AlInGaAsP2 (C2221)

This crystal was modelled from In2GaAsSb2 (I-4m2; itself made from InSb by substitution) by replacing Sb by P, then replacing 50% of the In by Al in an ordered pattern.

Method
HSE06: hybrid DFT (our DFT code), gave the structure
r2SCAN: meta-GGA DFT (our DFT code), relaxed for itself
PET-OMAD-S: machine-learned potential, relaxed for itself

Computing times, on virtual CPUs of a shared AMD EPYC server
Method | k-points | One run
HSE06 (our DFT code) | 3×3×3 | 66 s on 2 CPUs
r2SCAN (our DFT code) | 4×4×4 | 74 s on 1 CPU
SCAN (VASP) | 4×4×4 | not given
DD-r2SCANH+SOC (our DFT code) | 3×3×3 | 4.9 min on 6 CPUs
PET-OMAD-S | n/a | under 1 s on 1 CPU
One run is the wall time to compute the 12-atom cell from scratch, at fixed geometry with those k-points, plus any analysis of its bands, orbitals and charges, which differs between methods. One run of DD-r2SCANH+SOC (our DFT code) leaves out the run for its permittivity. Semilocal runs correct the energies, forces and stresses of HSE06 (our DFT code) for a coarse k-mesh, and a single run's time leaves them out.

The formation energy's elemental references include orthorhombic P. The HSE06 k-mesh is coarse, which can put its gap about 0.05 eV off.

Structure
The crystal is orthorhombic (C2221). Its primitive cell in POSCAR format:
AlInGaAsP2
1.0
-4.0111 4.0111 0
-4.0117 -4.0117 0
2.0059 2.0059 8.5252
Ga As Al In P
2 2 2 2 4
Direct
0 0.0013 0.0026
0.5 0.4987 0.9974
0.75 0.0246 0.5
0.25 0.4754 0.5
0 0.3391 0.6782
0.5 0.1609 0.3218
0.5 0.839 0.6779
0 0.661 0.3221
0.7348 0.3169 0.1548
0.2652 0.8378 0.1548
0.7652 0.6622 0.8452
0.2348 0.1831 0.8452

Stability
At 0 K, HSE06 finds no imaginary vibration at the zone centre.

Properties
Method | Band gap (eV) | Formation energy (eV/atom) | Volume per atom (Å³) | Bulk modulus (GPa)
HSE06 | 2.08 | −0.494 | 22.86 | n/a
r2SCAN | 1.70 | −0.510 | 22.82 | n/a
PET-OMAD-S | n/a | −0.348 | 22.67 | 70

In HSE06 the gap is direct in this ordered cell. The tight-binding model GFN1-xTB has no result, as it failed a test of convergence.